Crystal record: Pd4Au3Ag (C2/m)

The starting structure is that of PdAu (R-3m), with 1/4 of the Au replaced by Ag in one ordered arrangement.

Method
PBE: plane-wave DFT (VASP), gave the structure
MACE-MPA-0: machine-learned potential, relaxed for itself

Computing times, on virtual CPUs of a shared server
Method | k-points | One run
PBE (VASP) | 12×12×12 | 2.8 min on 12 CPUs
MACE-MPA-0 | n/a | under 1 s on 1 CPU
One run is the wall time to compute the 8-atom cell from scratch, at fixed geometry with those k-points, plus any analysis of its bands, orbitals and charges, which differs between methods.

The density of states is a broadened average over interpolated bands, and can be 20% or more from the value at the Fermi level itself. The k-mesh alone can make changes of about 3% in the density of states, so its trend here is hardly resolved.

Structure
The crystal is monoclinic (C2/m). Its primitive cell in POSCAR format:
Pd4Au3Ag
1.0
0 -2.8542 0
-3.8686 1.4271 -4.9085
5.5742 1.4271 -4.9084
Pd Ag Au
4 1 3
Direct
0.8739 0.1225 0.6253
0.3757 0.6261 0.1253
0.1261 0.8775 0.3747
0.6243 0.3739 0.8747
0.5 0.5 0.5
0 0 0
0.2477 0.7468 0.7486
0.7523 0.2532 0.2514

Properties
Property | Method and value
Formation energy (eV/atom) | PBE gives −0.069, MACE-MPA-0 gives −0.061
Volume per atom (Å³) | PBE gives 16.54, MACE-MPA-0 gives 16.62
Bulk modulus (GPa) | MACE-MPA-0 gives 139
Density of states at E_F (states/eV per atom) | PBE gives 0.61

It has no band gap in PBE, and the states at the Fermi level are mainly Pd d.

Stability
At 0 K, MACE-MPA-0 finds no imaginary vibration in a supercell of 64 atoms.